Computed properties of BaZnSe2 (P42/m)

The starting structure is a calculated one from the Alexandria database (agm003612575).

Method
Structure relaxed by HSE06 in our DFT code. Also run on that structure: r2SCAN+SOC (our DFT code). Relaxed separately: r2SCAN (our DFT code) and the machine-learned potential PET-OMat-S.

Computing times, on virtual CPUs of a shared AMD EPYC server
Method | k-points | One run
HSE06 (our DFT code) | 4×4×5 | 48 s on 4 CPUs
HSE06 (VASP) | 2×2×3 | not given
r2SCAN (our DFT code) | 4×4×5 | 48 s on 1 CPU
r2SCAN+SOC (our DFT code) | 4×4×5 | 43 s on 2 CPUs
HSE03+SOC (our DFT code) | 2×2×3 | 2.5 min on 2 CPUs
PET-OMat-S | n/a | under 1 s on 1 CPU
One run is the wall time to compute the 8-atom cell from scratch, at fixed geometry with those k-points, plus any analysis of its bands, orbitals and charges, which differs between methods. Semilocal runs correct the energies, forces and stresses of HSE06 (VASP) for a coarse k-mesh, and a single run's time leaves them out.

Properties
Band gap (eV): HSE06 gives 2.84, r2SCAN gives 2.35, r2SCAN+SOC gives 2.33
Formation energy (eV/atom): HSE06 gives −1.483, r2SCAN gives −1.506, PET-OMat-S gives −1.290
Volume per atom (Å³): HSE06 gives 35.78, r2SCAN gives 35.60, PET-OMat-S gives 36.60
Bulk modulus (GPa): PET-OMat-S gives 23
Harmonic-mean electron mass (m_e): r2SCAN gives 0.332, r2SCAN+SOC gives 0.331
Harmonic-mean hole mass (m_e): r2SCAN gives 0.70
Shear modulus (GPa): PET-OMat-S gives 11
Debye temperature from elasticity (K): PET-OMat-S gives 166
Highest TO phonon at Γ (cm⁻¹): PET-OMat-S gives 230

In HSE06 the gap is indirect; the valence edge is mainly Se p; the conduction edge is mainly Se s and Zn s.

Stability
At 0 K, PBEsol in our DFT code finds no imaginary vibration at the zone centre.

Structure
data_BaZnSe2
_symmetry_space_group_name_H-M 'P42/m'
_symmetry_Int_Tables_number 84
_cell_length_a 7.302
_cell_length_b 7.302
_cell_length_c 5.368
_cell_angle_alpha 90
_cell_angle_beta 90
_cell_angle_gamma 90
loop_
_atom_site_label
_atom_site_fract_x
_atom_site_fract_y
_atom_site_fract_z
Zn1 0 0 0.25
Se1 0.2545 0.1378 0
Ba1 0 0.5 0

Ba has 6 Se at 3.23 to 3.38 Å.